Monoclinic Ta2Re4Mo from first principles

This crystal was modelled from Ta2W5 (C2/m; itself made from W by substitution) by replacing 80% of the W by Re in an ordered pattern, then replacing W by Mo.

Method
r2SCAN: meta-GGA DFT (our DFT code), gave the structure
HSE06: hybrid DFT (our DFT code), relaxed for itself
PBEsol: plane-wave DFT (our DFT code), relaxed for itself

Computing times, on virtual CPUs of a shared AMD EPYC server
Method | k-points | One run
r2SCAN (our DFT code) | 9×9×7 | 78 s on 1 CPU
PBEsol (our DFT code) | 9×9×7 | 65 s on 1 CPU
r2SCAN+SOC (our DFT code) | 9×9×7 | 2 min on 2 CPUs
r2SCAN-L (VASP) | 9×9×7 | not given
HSE06 (our DFT code) | 7×7×6 | 70 s on 4 CPUs
HSE12s (our DFT code) | 7×7×6 | 74 s on 4 CPUs
PBEsol+DMFT (w2dynamics) | 8×6×8 | not given
One run is the wall time to compute the 7-atom cell from scratch, at fixed geometry with those k-points, plus any analysis of its bands, orbitals and charges, which differs between methods. DMFT's k-points and times are for primitive cells, which can have fewer atoms, and one run covers its bands and all the iterations of its loop.

HSE06 tends to make a metal's bands too wide and its moments too large, so a GGA is often nearer to measurement. The density of states is a broadened average over interpolated bands, and can be 20% or more from the value at the Fermi level itself.

Structure
data_Ta2Re4Mo
_symmetry_space_group_name_H-M 'C2/m'
_symmetry_Int_Tables_number 12
_cell_length_a 9.507
_cell_length_b 4.434
_cell_length_c 5.238
_cell_angle_alpha 90
_cell_angle_beta 95.68
_cell_angle_gamma 90
loop_
_atom_site_label
_atom_site_fract_x
_atom_site_fract_y
_atom_site_fract_z
Ta1 0.1434 0 0.0758
Re1 0.2857 0 0.6443
Re2 0.4256 0 0.2169
Mo1 0 0 0.5

Properties
Property | Method and value
Formation energy (eV/atom) | r2SCAN gives −0.143, HSE06 gives −0.191, PBEsol gives −0.081
Volume per atom (Å³) | r2SCAN gives 15.69, HSE06 gives 15.57, PBEsol gives 15.46
Bulk modulus (GPa) | r2SCAN gives 313, PBEsol gives 318
Density of states at E_F (states/eV per atom) | r2SCAN gives 0.68, HSE06 gives 0.55, PBEsol gives 0.72
Shear modulus (GPa) | r2SCAN gives 151, PBEsol gives 147
Debye temperature from elasticity (K) | r2SCAN gives 382, PBEsol gives 377

It has no band gap in r2SCAN, and the states at the Fermi level are mainly Re d. It has none in HSE06 or HSE12s either. Local-orbital vdW-DF2 in the program SIESTA disagrees on the volume per atom, giving 16.81 Å³. Dynamical mean-field theory (PBEsol+DMFT in w2dynamics; U = 3.2 eV and J = 0.53 eV on Mo d) describes the paramagnet at 600 K. Such results depend on U and J. The paramagnet is a Fermi liquid. It has a mass enhancement of 1.0 and no large unscreened d moment.

Stability
At 0 K, PBEsol finds no imaginary vibration at the zone centre.